Relaxed structures: NiI2

In a sheet of NiI2, every I atom was replaced by Cl or Br. Each began in the structure of NiI2, and the atoms and the in-plane lattice relaxed within its symmetry.

A sheet of NiI2, spin-polarized, not the ground state, relaxed in PBEsol (GPAW):
3
Lattice="3.8805 0 0 -1.9403 3.3607 0 0 0 16.0168" pbc="T T F"
I 0 2.24 6.521
Ni 0 0 8.008
I 1.94 1.12 9.496

A sheet of NiBr2, spin-polarized, relaxed in PBEsol (GPAW):
3
Lattice="3.609 0 0 -1.8045 3.1255 0 0 0 15.7649" pbc="T T F"
Br 0 2.084 6.499
Ni 0 0 7.882
Br 1.804 1.042 9.266
